Relaxed structures: NbRuP

Films of NbRuP with (001) faces were cut to different thicknesses. Each has the bulk's composition, and bare surfaces. The in-plane lattice was held at the bulk's, and all atoms relaxed.

NbRuP (Pnma), relaxed in r2SCAN+D3(BJ)-ATM:
{"group": "Pnma", "cell": {"a": 6.326, "b": 3.708, "c": 7.15}, "sites": [["Nb", "4c", 0.024, 0.25, 0.8279], ["P", "4c", 0.2301, 0.75, 0.6243], ["Ru", "4c", 0.1449, 0.25, 0.4375]]}

The (001) surface of NbRuP (Pnma), 3.6 Å film, relaxed in r2SCAN:
6
Lattice="6.3435 0 0 0 3.7181 0 0 0 15.4637" pbc="T T F"
P 4.981 0.93 6.733
Nb 3.037 2.789 6.761
Ru 0.959 0.93 7.499
Ru 5.384 2.789 7.965
Nb 3.306 0.93 8.703
P 1.362 2.789 8.731

The (001) surface of NbRuP (Pnma), 3.6 Å film, relaxed in PBEsol:
6
Lattice="6.2955 0 0 0 3.7037 0 0 0 15.4637" pbc="T T F"
P 4.94 0.926 6.733
Nb 2.995 2.778 6.765
Ru 0.953 0.926 7.482
Ru 5.342 2.778 7.982
Nb 3.3 0.926 8.699
P 1.355 2.778 8.731

The (001) surface of NbRuP (Pnma), 3.6 Å film, relaxed in r2SCAN+D3(BJ)-ATM:
6
Lattice="6.3267 0 0 0 3.7073 0 0 0 15.4637" pbc="T T F"
P 4.969 0.927 6.727
Nb 3.022 2.78 6.759
Ru 0.958 0.927 7.496
Ru 5.369 2.78 7.968
Nb 3.304 0.927 8.705
P 1.358 2.78 8.737

The (001) surface of NbRuP (Pnma), 7.1 Å film, relaxed in r2SCAN:
12
Lattice="6.3435 0 0 0 3.7181 0 0 0 19.0329" pbc="T T F"
Nb 3.014 2.789 6.676
P 4.912 0.93 6.814
Ru 0.996 0.93 7.291
Ru 5.389 2.789 8.215
P 1.384 2.789 8.628
Nb 3.335 0.93 8.916
Nb 0.164 0.93 10.117
P 4.556 2.789 10.405
Ru 2.217 2.789 10.818
Ru 4.168 0.93 11.742
P 1.74 0.93 12.219
Nb 6.186 2.789 12.357

The (001) surface of NbRuP (Pnma), 7.1 Å film, relaxed in PBEsol:
12
Lattice="6.2955 0 0 0 3.7037 0 0 0 19.0329" pbc="T T F"
Nb 2.987 2.778 6.694
P 4.868 0.926 6.82
Ru 0.986 0.926 7.3
Ru 5.351 2.778 8.205
P 1.384 2.778 8.64
Nb 3.311 0.926 8.93
Nb 0.163 0.926 10.103
P 4.532 2.778 10.393
Ru 2.203 2.778 10.828
Ru 4.133 0.926 11.733
P 1.72 0.926 12.212
Nb 6.134 2.778 12.339

The (001) surface of NbRuP (Pnma), 7.1 Å film, relaxed in r2SCAN+D3(BJ)-ATM:
12
Lattice="6.3267 0 0 0 3.7073 0 0 0 19.0329" pbc="T T F"
Nb 2.999 2.78 6.675
P 4.901 0.927 6.815
Ru 0.998 0.927 7.287
Ru 5.374 2.78 8.219
P 1.381 2.78 8.632
Nb 3.327 0.927 8.918
Nb 0.164 0.927 10.115
P 4.544 2.78 10.401
Ru 2.211 2.78 10.814
Ru 4.161 0.927 11.746
P 1.738 0.927 12.218
Nb 6.163 2.78 12.358

The (001) surface of NbRuP (Pnma), 10.7 Å film, relaxed in r2SCAN:
18
Lattice="6.3435 0 0 0 3.7181 0 0 0 22.602" pbc="T T F"
Nb 3.022 2.789 6.645
P 4.877 0.93 6.81
Ru 1.019 0.93 7.315
Ru 5.405 2.789 8.18
P 1.397 2.789 8.617
Nb 3.353 0.93 8.951
Nb 0.14 0.93 10.106
P 4.63 2.789 10.398
Ru 2.254 2.789 10.825
Ru 4.09 0.93 11.777
P 1.714 0.93 12.204
Nb 6.204 2.789 12.496
Nb 2.991 2.789 13.651
P 4.947 0.93 13.985
Ru 0.938 0.93 14.422
Ru 5.325 2.789 15.287
P 1.466 2.789 15.792
Nb 3.322 0.93 15.957

The (001) surface of NbRuP (Pnma), 10.7 Å film, relaxed in PBEsol:
18
Lattice="6.2955 0 0 0 3.7037 0 0 0 22.602" pbc="T T F"
Nb 2.99 2.778 6.671
P 4.832 0.926 6.826
Ru 0.997 0.926 7.331
Ru 5.36 2.778 8.182
P 1.392 2.778 8.635
Nb 3.324 0.926 8.966
Nb 0.142 0.926 10.104
P 4.601 2.778 10.401
Ru 2.236 2.778 10.837
Ru 4.06 0.926 11.765
P 1.694 0.926 12.201
Nb 6.154 2.778 12.498
Nb 2.971 2.778 13.636
P 4.904 0.926 13.967
Ru 0.935 0.926 14.42
Ru 5.298 2.778 15.271
P 1.464 2.778 15.776
Nb 3.306 0.926 15.931

The (001) surface of NbRuP (Pnma), 10.7 Å film, relaxed in r2SCAN+D3(BJ)-ATM:
18
Lattice="6.3267 0 0 0 3.7073 0 0 0 22.602" pbc="T T F"
Nb 3.008 2.78 6.649
P 4.864 0.927 6.815
Ru 1.015 0.927 7.318
Ru 5.39 2.78 8.187
P 1.393 2.78 8.625
Nb 3.344 0.927 8.957
Nb 0.14 0.927 10.11
P 4.619 2.78 10.4
Ru 2.248 2.78 10.828
Ru 4.079 0.927 11.774
P 1.708 0.927 12.202
Nb 6.187 2.78 12.492
Nb 2.983 2.78 13.645
P 4.933 0.927 13.977
Ru 0.936 0.927 14.415
Ru 5.311 2.78 15.284
P 1.462 2.78 15.787
Nb 3.318 0.927 15.953

The (001) surface of NbRuP (Pnma), 14.3 Å film, relaxed in r2SCAN:
24
Lattice="6.3435 0 0 0 3.7181 0 0 0 26.1711" pbc="T T F"
Nb 3.02 2.789 6.642
P 4.873 0.93 6.802
Ru 1.014 0.93 7.305
Ru 5.397 2.789 8.167
P 1.389 2.789 8.617
Nb 3.347 0.93 8.946
Nb 0.139 0.93 10.089
P 4.633 2.789 10.391
Ru 2.254 2.789 10.831
Ru 4.09 0.93 11.755
P 1.717 0.93 12.176
Nb 6.188 2.789 12.52
Nb 3.017 2.789 13.651
P 4.889 0.93 13.995
Ru 0.919 0.93 14.416
Ru 5.426 2.789 15.341
P 1.461 2.789 15.78
Nb 3.311 0.93 16.082
Nb 0.175 0.93 17.225
P 4.561 2.789 17.554
Ru 2.225 2.789 18.004
Ru 4.185 0.93 18.866
P 1.701 0.93 19.369
Nb 6.192 2.789 19.529

The (001) surface of NbRuP (Pnma), 14.3 Å film, relaxed in PBEsol:
24
Lattice="6.2955 0 0 0 3.7037 0 0 0 26.1711" pbc="T T F"
Nb 2.993 2.778 6.674
P 4.83 0.926 6.826
Ru 0.994 0.926 7.327
Ru 5.356 2.778 8.177
P 1.389 2.778 8.64
Nb 3.322 0.926 8.969
Nb 0.143 0.926 10.094
P 4.606 2.778 10.402
Ru 2.239 2.778 10.848
Ru 4.062 0.926 11.753
P 1.698 0.926 12.183
Nb 6.14 2.778 12.527
Nb 2.992 2.778 13.644
P 4.846 0.926 13.988
Ru 0.915 0.926 14.419
Ru 5.386 2.778 15.323
P 1.458 2.778 15.769
Nb 3.291 0.926 16.077
Nb 0.175 0.926 17.202
P 4.537 2.778 17.532
Ru 2.209 2.778 17.994
Ru 4.142 0.926 18.844
P 1.682 0.926 19.345
Nb 6.141 2.778 19.497

The (001) surface of NbRuP (Pnma), 14.3 Å film, relaxed in r2SCAN+D3(BJ)-ATM:
24
Lattice="6.3267 0 0 0 3.7073 0 0 0 26.1711" pbc="T T F"
Nb 3.006 2.78 6.65
P 4.861 0.927 6.812
Ru 1.012 0.927 7.311
Ru 5.383 2.78 8.178
P 1.385 2.78 8.629
Nb 3.339 0.927 8.956
Nb 0.139 0.927 10.097
P 4.622 2.78 10.397
Ru 2.249 2.78 10.836
Ru 4.081 0.927 11.757
P 1.712 0.927 12.179
Nb 6.172 2.78 12.522
Nb 3.009 2.78 13.649
P 4.875 0.927 13.992
Ru 0.917 0.927 14.414
Ru 5.412 2.78 15.335
P 1.459 2.78 15.774
Nb 3.303 0.927 16.074
Nb 0.175 0.927 17.215
P 4.549 2.78 17.542
Ru 2.219 2.78 17.993
Ru 4.175 0.927 18.86
P 1.697 0.927 19.359
Nb 6.169 2.78 19.521
